Relaxed structures: WMoSe4

One point defect at a time was put into WMoSe4: Se vacancy (next to 3 W); Se-on-W antisite. The perfect cell has 24 atoms. Its lattice was held, and the atoms relaxed.

A neutral Se vacancy (next to 3 W) in WMoSe4 (P-6m2), 24-atom cell, relaxed in r2SCAN+D3(BJ) (VASP):
{"group": "P3m1", "cell": {"a": 6.601, "c": 13.039}, "sites": [["Mo", "1a", 0, 0, 0.4991], ["Mo", "3d", 0.5, 0, 0.4986], ["Se", "1a", 0, 0, 0.8682], ["Se", "1b", "1/3", "2/3", 0.3715], ["Se", "1b", "1/3", "2/3", 0.6259], ["Se", "3d", 0.0008, 0.5004, 0.128], ["Se", "3d", 0.3325, 0.1663, 0.3716], ["Se", "3d", 0.3338, 0.1669, 0.6259], ["Se", "3d", 0.503, 0.0061, 0.8757], ["W", "1b", "1/3", "2/3", 0.0014], ["W", "3d", 0.3171, 0.1585, 0.0007]]}

A neutral Se-on-W antisite in WMoSe4 (P-6m2), 24-atom cell, spin-polarized, relaxed in r2SCAN+D3(BJ) (VASP):
{"group": "Amm2", "cell": {"a": 13.039, "b": 6.601, "c": 11.434}, "sites": [["Mo", "2a", 0, 0, 0.3386], ["Mo", "2a", 0, 0, 0.8389], ["Mo", "4d", 0, 0.2499, 0.0883], ["Se", "2b", 0.5, 0, 0.1041], ["Se", "4c", 0.127, 0, 0.672], ["Se", "4c", 0.127, 0, 0.1718], ["Se", "4c", 0.3731, 0, 0.3371], ["Se", "4c", 0.374, 0, 0.8411], ["Se", "8f", 0.1273, 0.2498, 0.4218], ["Se", "8f", 0.3662, 0.2308, 0.588], ["W", "2b", 0.5, 0, 0.6749], ["W", "4e", 0.5, 0.2359, 0.4232]]}
